Relaxed structures: Cd2HgSeTe2

The amount of Zn in Cd2HgSeTe2 was varied, by putting it in place of one Hg atom (next to 4 Te) in cells of 48 and 24 atoms. In each cell the atoms and the lattice relaxed.

Cd2HgSeTe2 (P3m1), relaxed in r2SCAN (our DFT code):
{"group": "P3m1", "cell": {"a": 4.549, "c": 22.232}, "sites": [["Cd", "1a", 0, 0, 0.0097], ["Cd", "1a", 0, 0, 0.4894], ["Cd", "1c", "2/3", "1/3", 0.3367], ["Cd", "1c", "2/3", "1/3", 0.8369], ["Hg", "1b", "1/3", "2/3", 0.1635], ["Hg", "1b", "1/3", "2/3", 0.6641], ["Se", "1a", 0, 0, 0.1288], ["Se", "1c", "2/3", "1/3", 0.4565], ["Te", "1a", 0, 0, 0.6176], ["Te", "1b", "1/3", "2/3", 0.2917], ["Te", "1b", "1/3", "2/3", 0.7911], ["Te", "1c", "2/3", "1/3", 0.964]]}

Cd2HgSeTe2 (P3m1), relaxed in PBEsol (our DFT code):
{"group": "P3m1", "cell": {"a": 4.505, "c": 22.024}, "sites": [["Cd", "1a", 0, 0, 0.0095], ["Cd", "1a", 0, 0, 0.4895], ["Cd", "1c", "2/3", "1/3", 0.3368], ["Cd", "1c", "2/3", "1/3", 0.8369], ["Hg", "1b", "1/3", "2/3", 0.1635], ["Hg", "1b", "1/3", "2/3", 0.6641], ["Se", "1a", 0, 0, 0.1287], ["Se", "1c", "2/3", "1/3", 0.4567], ["Te", "1a", 0, 0, 0.6177], ["Te", "1b", "1/3", "2/3", 0.2917], ["Te", "1b", "1/3", "2/3", 0.7911], ["Te", "1c", "2/3", "1/3", 0.9638]]}

Cd2HgSeTe2 (P3m1), relaxed in vdW-DF3-opt1 (Quantum ESPRESSO):
{"group": "P3m1", "cell": {"a": 4.533, "c": 22.156}, "sites": [["Cd", "1a", 0, 0, 0.0097], ["Cd", "1a", 0, 0, 0.489], ["Cd", "1c", "2/3", "1/3", 0.3368], ["Cd", "1c", "2/3", "1/3", 0.8372], ["Hg", "1b", "1/3", "2/3", 0.1633], ["Hg", "1b", "1/3", "2/3", 0.6641], ["Se", "1a", 0, 0, 0.1288], ["Se", "1c", "2/3", "1/3", 0.4566], ["Te", "1a", 0, 0, 0.6171], ["Te", "1b", "1/3", "2/3", 0.2918], ["Te", "1b", "1/3", "2/3", 0.7914], ["Te", "1c", "2/3", "1/3", 0.9641]]}

Cd2HgSeTe2 (P3m1), relaxed in PBEsol+U (Quantum ESPRESSO):
{"group": "P3m1", "cell": {"a": 4.513, "c": 22.068}, "sites": [["Cd", "1a", 0, 0, 0.0097], ["Cd", "1a", 0, 0, 0.4893], ["Cd", "1c", "2/3", "1/3", 0.3369], ["Cd", "1c", "2/3", "1/3", 0.837], ["Hg", "1b", "1/3", "2/3", 0.1632], ["Hg", "1b", "1/3", "2/3", 0.6641], ["Se", "1a", 0, 0, 0.1289], ["Se", "1c", "2/3", "1/3", 0.4566], ["Te", "1a", 0, 0, 0.6175], ["Te", "1b", "1/3", "2/3", 0.2916], ["Te", "1b", "1/3", "2/3", 0.7912], ["Te", "1c", "2/3", "1/3", 0.964]]}

Cd2HgSeTe2 (P3m1), relaxed in r2SCAN+SOC (our DFT code):
{"group": "P3m1", "cell": {"a": 4.543, "c": 22.208}, "sites": [["Cd", "1a", 0, 0, 0.0099], ["Cd", "1a", 0, 0, 0.4896], ["Cd", "1c", "2/3", "1/3", 0.3366], ["Cd", "1c", "2/3", "1/3", 0.8368], ["Hg", "1b", "1/3", "2/3", 0.1635], ["Hg", "1b", "1/3", "2/3", 0.6639], ["Se", "1a", 0, 0, 0.1291], ["Se", "1c", "2/3", "1/3", 0.4565], ["Te", "1a", 0, 0, 0.618], ["Te", "1b", "1/3", "2/3", 0.2914], ["Te", "1b", "1/3", "2/3", 0.7907], ["Te", "1c", "2/3", "1/3", 0.9639]]}

Cd2HgSeTe2 (P3m1), relaxed in HISS (our DFT code):
{"group": "P3m1", "cell": {"a": 4.521, "c": 22.119}, "sites": [["Cd", "1a", 0, 0, 0.0089], ["Cd", "1a", 0, 0, 0.4907], ["Cd", "1c", "2/3", "1/3", 0.3369], ["Cd", "1c", "2/3", "1/3", 0.836], ["Hg", "1b", "1/3", "2/3", 0.1643], ["Hg", "1b", "1/3", "2/3", 0.6638], ["Se", "1a", 0, 0, 0.1285], ["Se", "1c", "2/3", "1/3", 0.4565], ["Te", "1a", 0, 0, 0.6185], ["Te", "1b", "1/3", "2/3", 0.2915], ["Te", "1b", "1/3", "2/3", 0.7908], ["Te", "1c", "2/3", "1/3", 0.9636]]}

Cd2HgSeTe2 (P3m1), relaxed in HSE06 (VASP):
{"group": "P3m1", "cell": {"a": 4.55, "c": 22.249}, "sites": [["Cd", "1a", 0, 0, 0.0086], ["Cd", "1a", 0, 0, 0.4909], ["Cd", "1c", "2/3", "1/3", 0.3369], ["Cd", "1c", "2/3", "1/3", 0.836], ["Hg", "1b", "1/3", "2/3", 0.1644], ["Hg", "1b", "1/3", "2/3", 0.6638], ["Se", "1a", 0, 0, 0.1284], ["Se", "1c", "2/3", "1/3", 0.4565], ["Te", "1a", 0, 0, 0.6185], ["Te", "1b", "1/3", "2/3", 0.2917], ["Te", "1b", "1/3", "2/3", 0.7908], ["Te", "1c", "2/3", "1/3", 0.9635]]}

Zn substituting for Hg (next to 4 Te) in Cd2HgSeTe2 (P3m1), 12.5% Zn, relaxed in r2SCAN (our DFT code):
{"group": "P3m1", "cell": {"a": 9.074, "c": 22.144}, "sites": [["Cd", "1b", "1/3", "2/3", 0.0069], ["Cd", "1b", "1/3", "2/3", 0.49], ["Cd", "1c", "2/3", "1/3", 0.3396], ["Cd", "1c", "2/3", "1/3", 0.8369], ["Cd", "3d", 0.1642, 0.3284, 0.8341], ["Cd", "3d", 0.1667, 0.3333, 0.3373], ["Cd", "3d", 0.3314, 0.1657, 0.4924], ["Cd", "3d", 0.3324, 0.1662, 0.009], ["Hg", "1a", 0, 0, 0.164], ["Hg", "3d", 0.0007, 0.5004, 0.164], ["Hg", "3d", 0.5009, 0.0018, 0.6634], ["Se", "1b", "1/3", "2/3", 0.1272], ["Se", "1c", "2/3", "1/3", 0.4599], ["Se", "3d", 0.1665, 0.333, 0.4572], ["Se", "3d", 0.3332, 0.1666, 0.1286], ["Te", "1a", 0, 0, 0.292], ["Te", "1a", 0, 0, 0.7826], ["Te", "1b", "1/3", "2/3", 0.6177], ["Te", "1c", "2/3", "1/3", 0.9642], ["Te", "3d", 0.1659, 0.3317, 0.9619], ["Te", "3d", 0.3183, 0.1591, 0.6208], ["Te", "3d", 0.5003, 0.0005, 0.791], ["Te", "3d", 0.5005, 0.001, 0.2923], ["Zn", "1a", 0, 0, 0.6624]]}

Zn substituting for Hg (next to 4 Te) in Cd2HgSeTe2 (P3m1), 12.5% Zn, relaxed in PBEsol (our DFT code):
{"group": "P3m1", "cell": {"a": 8.983, "c": 21.969}, "sites": [["Cd", "1b", "1/3", "2/3", 0.0075], ["Cd", "1b", "1/3", "2/3", 0.4896], ["Cd", "1c", "2/3", "1/3", 0.3395], ["Cd", "1c", "2/3", "1/3", 0.8372], ["Cd", "3d", 0.1643, 0.3286, 0.8346], ["Cd", "3d", 0.1667, 0.3334, 0.3373], ["Cd", "3d", 0.3315, 0.1658, 0.492], ["Cd", "3d", 0.3324, 0.1662, 0.0094], ["Hg", "1a", 0, 0, 0.1636], ["Hg", "3d", 0.0006, 0.5003, 0.1635], ["Hg", "3d", 0.5009, 0.0018, 0.6635], ["Se", "1b", "1/3", "2/3", 0.1274], ["Se", "1c", "2/3", "1/3", 0.4599], ["Se", "3d", 0.1665, 0.333, 0.4573], ["Se", "3d", 0.3332, 0.1666, 0.1287], ["Te", "1a", 0, 0, 0.2918], ["Te", "1a", 0, 0, 0.783], ["Te", "1b", "1/3", "2/3", 0.6176], ["Te", "1c", "2/3", "1/3", 0.9641], ["Te", "3d", 0.1659, 0.3318, 0.962], ["Te", "3d", 0.3186, 0.1593, 0.6207], ["Te", "3d", 0.5002, 0.0005, 0.7909], ["Te", "3d", 0.5005, 0.001, 0.2921], ["Zn", "1a", 0, 0, 0.6627]]}

Zn substituting for Hg (next to 4 Te) in Cd2HgSeTe2 (P3m1), 12.5% Zn, relaxed in vdW-DF3-opt1 (Quantum ESPRESSO):
{"group": "P3m1", "cell": {"a": 9.036, "c": 22.089}, "sites": [["Cd", "1b", "1/3", "2/3", 0.0074], ["Cd", "1b", "1/3", "2/3", 0.4892], ["Cd", "1c", "2/3", "1/3", 0.3399], ["Cd", "1c", "2/3", "1/3", 0.8375], ["Cd", "3d", 0.164, 0.328, 0.8347], ["Cd", "3d", 0.1667, 0.3335, 0.3373], ["Cd", "3d", 0.3313, 0.1656, 0.4917], ["Cd", "3d", 0.3324, 0.1662, 0.0096], ["Hg", "1a", 0, 0, 0.1634], ["Hg", "3d", 0.0008, 0.5004, 0.1634], ["Hg", "3d", 0.5011, 0.0021, 0.6635], ["Se", "1b", "1/3", "2/3", 0.1272], ["Se", "1c", "2/3", "1/3", 0.4603], ["Se", "3d", 0.1665, 0.333, 0.4573], ["Se", "3d", 0.3332, 0.1666, 0.1288], ["Te", "1a", 0, 0, 0.292], ["Te", "1a", 0, 0, 0.7827], ["Te", "1b", "1/3", "2/3", 0.6171], ["Te", "1c", "2/3", "1/3", 0.9644], ["Te", "3d", 0.1658, 0.3316, 0.9621], ["Te", "3d", 0.3177, 0.1589, 0.6203], ["Te", "3d", 0.5002, 0.0004, 0.7912], ["Te", "3d", 0.5006, 0.0013, 0.2923], ["Zn", "1a", 0, 0, 0.6624]]}

Zn substituting for Hg (next to 4 Te) in Cd2HgSeTe2 (P3m1), 12.5% Zn, relaxed in r2SCAN+SOC (our DFT code):
{"group": "P3m1", "cell": {"a": 9.058, "c": 22.154}, "sites": [["Cd", "1b", "1/3", "2/3", 0.0081], ["Cd", "1b", "1/3", "2/3", 0.4896], ["Cd", "1c", "2/3", "1/3", 0.3392], ["Cd", "1c", "2/3", "1/3", 0.8372], ["Cd", "3d", 0.1644, 0.3288, 0.8347], ["Cd", "3d", 0.1667, 0.3334, 0.3371], ["Cd", "3d", 0.3315, 0.1658, 0.4919], ["Cd", "3d", 0.3325, 0.1662, 0.0099], ["Hg", "1a", 0, 0, 0.1635], ["Hg", "3d", 0.0005, 0.5003, 0.1635], ["Hg", "3d", 0.5009, 0.0019, 0.6633], ["Se", "1b", "1/3", "2/3", 0.1279], ["Se", "1c", "2/3", "1/3", 0.4597], ["Se", "3d", 0.1665, 0.333, 0.4571], ["Se", "3d", 0.3332, 0.1666, 0.1291], ["Te", "1a", 0, 0, 0.2915], ["Te", "1a", 0, 0, 0.7829], ["Te", "1b", "1/3", "2/3", 0.6179], ["Te", "1c", "2/3", "1/3", 0.9642], ["Te", "3d", 0.166, 0.3319, 0.9621], ["Te", "3d", 0.319, 0.1595, 0.6208], ["Te", "3d", 0.5002, 0.0005, 0.7905], ["Te", "3d", 0.5005, 0.001, 0.2918], ["Zn", "1a", 0, 0, 0.6627]]}

Zn substituting for Hg (next to 4 Te) in Cd2HgSeTe2 (P3m1), 12.5% Zn, relaxed in HSE06 (VASP):
{"group": "P3m1", "cell": {"a": 9.07, "c": 22.209}, "sites": [["Cd", "1b", "1/3", "2/3", 0.0071], ["Cd", "1b", "1/3", "2/3", 0.4908], ["Cd", "1c", "2/3", "1/3", 0.3391], ["Cd", "1c", "2/3", "1/3", 0.8365], ["Cd", "3d", 0.1647, 0.3294, 0.8342], ["Cd", "3d", 0.1667, 0.3333, 0.3373], ["Cd", "3d", 0.3316, 0.1658, 0.4929], ["Cd", "3d", 0.3326, 0.1663, 0.0087], ["Hg", "1a", 0, 0, 0.1643], ["Hg", "3d", 0.0005, 0.5002, 0.1643], ["Hg", "3d", 0.5008, 0.0017, 0.6634], ["Se", "1b", "1/3", "2/3", 0.1273], ["Se", "1c", "2/3", "1/3", 0.4594], ["Se", "3d", 0.1665, 0.333, 0.4571], ["Se", "3d", 0.3332, 0.1666, 0.1284], ["Te", "1a", 0, 0, 0.2917], ["Te", "1a", 0, 0, 0.7835], ["Te", "1b", "1/3", "2/3", 0.6183], ["Te", "1c", "2/3", "1/3", 0.9637], ["Te", "3d", 0.166, 0.332, 0.9618], ["Te", "3d", 0.3196, 0.1598, 0.621], ["Te", "3d", 0.5003, 0.0005, 0.7906], ["Te", "3d", 0.5004, 0.0008, 0.292], ["Zn", "1a", 0, 0, 0.663]]}

Zn substituting for Hg (next to 4 Te) in Cd2HgSeTe2 (P3m1), 25% Zn, relaxed in r2SCAN (our DFT code):
24
Lattice="4.5209 0 0 -2.2605 3.9152 0 0 0 44.2473" pbc="T T T"
Cd 0 0 0.288
Se 0 0 2.934
Hg 0 2.61 3.742
Te 0 2.61 6.579
Cd 2.26 1.305 7.605
Se 2.26 1.305 10.259
Cd 0 0 11.029
Te 0 0 13.873
Zn 0 2.61 14.655
Te 0 2.61 17.303
Cd 2.26 1.305 18.336
Te 2.26 1.305 21.159
Cd 0 0 22.19
Se 0 0 24.84
Hg 0 2.61 25.64
Te 0 2.61 28.483
Cd 2.26 1.305 29.504
Se 2.26 1.305 32.165
Cd 0 0 32.921
Te 0 0 35.765
Hg 0 2.61 36.82
Te 0 2.61 39.64
Cd 2.26 1.305 40.677
Te 2.26 1.305 43.499

Zn substituting for Hg (next to 4 Te) in Cd2HgSeTe2 (P3m1), 25% Zn, relaxed in PBEsol (our DFT code):
24
Lattice="4.478 0 0 -2.239 3.8781 0 0 0 43.8419" pbc="T T T"
Cd 0 0 0.287
Se 0 0 2.908
Hg 0 2.585 3.705
Te 0 2.585 6.518
Cd 2.239 1.293 7.537
Se 2.239 1.293 10.169
Cd 0 0 10.93
Te 0 0 13.749
Zn 0 2.585 14.519
Te 0 2.585 17.148
Cd 2.239 1.293 18.172
Te 2.239 1.293 20.965
Cd 0 0 21.986
Se 0 0 24.614
Hg 0 2.585 25.396
Te 0 2.585 28.219
Cd 2.239 1.293 29.231
Se 2.239 1.293 31.872
Cd 0 0 32.612
Te 0 0 35.437
Hg 0 2.585 36.483
Te 0 2.585 39.276
Cd 2.239 1.293 40.308
Te 2.239 1.293 43.099

Zn substituting for Hg (next to 4 Te) in Cd2HgSeTe2 (P3m1), 25% Zn, relaxed in vdW-DF3-opt1 (Quantum ESPRESSO):
24
Lattice="4.5034 0 0 -2.2517 3.9 0 0 0 44.0866" pbc="T T T"
Cd 0 0 0.299
Se 0 0 2.932
Hg 0 2.6 3.73
Te 0 2.6 6.566
Cd 2.252 1.3 7.592
Se 2.252 1.3 10.236
Cd 0 0 10.995
Te 0 0 13.828
Zn 0 2.6 14.596
Te 0 2.6 17.238
Cd 2.252 1.3 18.268
Te 2.252 1.3 21.077
Cd 0 0 22.103
Se 0 0 24.743
Hg 0 2.6 25.525
Te 0 2.6 28.372
Cd 2.252 1.3 29.39
Se 2.252 1.3 32.044
Cd 0 0 32.781
Te 0 0 35.62
Hg 0 2.6 36.69
Te 0 2.6 39.503
Cd 2.252 1.3 40.543
Te 2.252 1.3 43.349

Zn substituting for Hg (next to 4 Te) in Cd2HgSeTe2 (P3m1), 25% Zn, relaxed in PBEsol+U (Quantum ESPRESSO):
24
Lattice="4.4856 0 0 -2.2428 3.8847 0 0 0 43.9136" pbc="T T T"
Cd 0 0 0.294
Se 0 0 2.917
Hg 0 2.59 3.707
Te 0 2.59 6.529
Cd 2.243 1.295 7.552
Se 2.243 1.295 10.186
Cd 0 0 10.945
Te 0 0 13.768
Zn 0 2.59 14.541
Te 0 2.59 17.178
Cd 2.243 1.295 18.203
Te 2.243 1.295 21.002
Cd 0 0 22.026
Se 0 0 24.657
Hg 0 2.59 25.43
Te 0 2.59 28.263
Cd 2.243 1.295 29.279
Se 2.243 1.295 31.923
Cd 0 0 32.66
Te 0 0 35.49
Hg 0 2.59 36.543
Te 0 2.59 39.343
Cd 2.243 1.295 40.377
Te 2.243 1.295 43.173

Zn substituting for Hg (next to 4 Te) in Cd2HgSeTe2 (P3m1), 25% Zn, relaxed in r2SCAN+SOC (our DFT code):
24
Lattice="4.5155 0 0 -2.2577 3.9105 0 0 0 44.2241" pbc="T T T"
Cd 0 0 0.297
Se 0 0 2.938
Hg 0 2.607 3.735
Te 0 2.607 6.563
Cd 2.258 1.303 7.594
Se 2.258 1.303 10.247
Cd 0 0 11.02
Te 0 0 13.863
Zn 0 2.607 14.648
Te 0 2.607 17.297
Cd 2.258 1.303 18.335
Te 2.258 1.303 21.157
Cd 0 0 22.193
Se 0 0 24.843
Hg 0 2.607 25.62
Te 0 2.607 28.462
Cd 2.258 1.303 29.484
Se 2.258 1.303 32.149
Cd 0 0 32.898
Te 0 0 35.752
Hg 0 2.607 36.799
Te 0 2.607 39.608
Cd 2.258 1.303 40.656
Te 2.258 1.303 43.474

Zn substituting for Hg (next to 4 Te) in Cd2HgSeTe2 (P3m1), 25% Zn, relaxed in HISS (our DFT code):
24
Lattice="4.4937 0 0 -2.2468 3.8916 0 0 0 44.0549" pbc="T T T"
Cd 0 0 0.27
Se 0 0 2.913
Hg 0 2.594 3.716
Te 0 2.594 6.528
Cd 2.247 1.297 7.551
Se 2.247 1.297 10.194
Cd 0 0 10.973
Te 0 0 13.802
Zn 0 2.594 14.594
Te 0 2.594 17.241
Cd 2.247 1.297 18.268
Te 2.247 1.297 21.081
Cd 0 0 22.107
Se 0 0 24.75
Hg 0 2.594 25.55
Te 0 2.594 28.364
Cd 2.247 1.297 29.386
Se 2.247 1.297 32.032
Cd 0 0 32.803
Te 0 0 35.629
Hg 0 2.594 36.656
Te 0 2.594 39.457
Cd 2.247 1.297 40.483
Te 2.247 1.297 43.298

Zn substituting for Hg (next to 4 Te) in Cd2HgSeTe2 (P3m1), 25% Zn, relaxed in HSE06 (VASP):
24
Lattice="4.5222 0 0 -2.2611 3.9163 0 0 0 44.322" pbc="T T T"
Cd 0 0 0.269
Se 0 0 2.929
Hg 0 2.611 3.743
Te 0 2.611 6.574
Cd 2.261 1.305 7.601
Se 2.261 1.305 10.261
Cd 0 0 11.044
Te 0 0 13.889
Zn 0 2.611 14.683
Te 0 2.611 17.343
Cd 2.261 1.305 18.375
Te 2.261 1.305 21.202
Cd 0 0 22.233
Se 0 0 24.892
Hg 0 2.611 25.706
Te 0 2.611 28.536
Cd 2.261 1.305 29.564
Se 2.261 1.305 32.225
Cd 0 0 33.005
Te 0 0 35.845
Hg 0 2.611 36.878
Te 0 2.611 39.699
Cd 2.261 1.305 40.728
Te 2.261 1.305 43.56
